Relaxed structures: Sn2Nb2O7

In Sn2Nb2O7, every Nb atom was replaced by Sb or Ta. Each began in the structure of Sn2Nb2O7, and the atoms and the lattice relaxed within its symmetry.

Sn2Nb2O7 (C2/m), relaxed in r2SCAN (VASP):
{"group": "C2/m", "cell": {"a": 8.049, "b": 7.183, "c": 5.437, "beta": 93.9}, "sites": [["Nb", "4i", 0.2416, 0, 0.5015], ["O", "2c", 0, 0, 0.5], ["O", "4i", 0.1124, 0.5, 0.2034], ["O", "8j", 0.198, 0.3103, 0.7023], ["Sn", "4g", 0, 0.2625, 0]]}

Sn2Nb2O7 (C2/m), relaxed in PBEsol (Quantum ESPRESSO):
{"group": "C2/m", "cell": {"a": 8.063, "b": 7.018, "c": 5.411, "beta": 93.84}, "sites": [["Nb", "4i", 0.2415, 0, 0.5035], ["O", "2c", 0, 0, 0.5], ["O", "4i", 0.1066, 0.5, 0.2101], ["O", "8j", 0.202, 0.3058, 0.7072], ["Sn", "4g", 0, 0.2563, 0]]}

Sn2Nb2O7 (C2/m), relaxed in LDA (SIESTA):
{"group": "C2/m", "cell": {"a": 8.031, "b": 6.783, "c": 5.363, "beta": 93.59}, "sites": [["Nb", "4i", 0.2432, 0, 0.5073], ["O", "2c", 0, 0, 0.5], ["O", "4i", 0.0887, 0.5, 0.2282], ["O", "8j", 0.2117, 0.2973, 0.7175], ["Sn", "4g", 0, 0.2461, 0]]}

Sn2Sb2O7 (C2/m), relaxed in PBEsol (Quantum ESPRESSO):
{"group": "C2/m", "cell": {"a": 8.52, "b": 6.593, "c": 5.288, "beta": 91.42}, "sites": [["O", "2c", 0, 0, 0.5], ["O", "4i", 0.077, 0.5, 0.2225], ["O", "8j", 0.207, 0.2865, 0.7257], ["Sb", "4i", 0.2379, 0, 0.5374], ["Sn", "4g", 0, 0.2467, 0]]}

Sn2Sb2O7 (C2/m), relaxed in LDA (SIESTA):
{"group": "C2/m", "cell": {"a": 8.278, "b": 6.652, "c": 5.224, "beta": 91.99}, "sites": [["O", "2c", 0, 0, 0.5], ["O", "4i", 0.0496, 0.5, 0.2419], ["O", "8j", 0.2233, 0.2796, 0.7445], ["Sb", "4i", 0.2484, 0, 0.5289], ["Sn", "4g", 0, 0.2394, 0]]}

Sn2Ta2O7 (C2/m), relaxed in r2SCAN (VASP):
{"group": "C2/m", "cell": {"a": 8.145, "b": 6.888, "c": 5.491, "beta": 93.04}, "sites": [["O", "2c", 0, 0, 0.5], ["O", "4i", 0.111, 0.5, 0.2002], ["O", "8j", 0.1957, 0.3041, 0.6977], ["Sn", "4g", 0, 0.2568, 0], ["Ta", "4i", 0.239, 0, 0.517]]}

Sn2Ta2O7 (C2/m), relaxed in PBEsol (Quantum ESPRESSO):
{"group": "C2/m", "cell": {"a": 8.208, "b": 6.711, "c": 5.474, "beta": 92.91}, "sites": [["O", "2c", 0, 0, 0.5], ["O", "4i", 0.1055, 0.5, 0.2054], ["O", "8j", 0.1989, 0.2998, 0.7011], ["Sn", "4g", 0, 0.2516, 0], ["Ta", "4i", 0.2376, 0, 0.523]]}

Sn2Ta2O7 (C2/m), relaxed in LDA (SIESTA):
{"group": "C2/m", "cell": {"a": 8.092, "b": 6.661, "c": 5.395, "beta": 93.38}, "sites": [["O", "2c", 0, 0, 0.5], ["O", "4i", 0.0912, 0.5, 0.2249], ["O", "8j", 0.2085, 0.2962, 0.7113], ["Sn", "4g", 0, 0.2457, 0], ["Ta", "4i", 0.2404, 0, 0.5168]]}
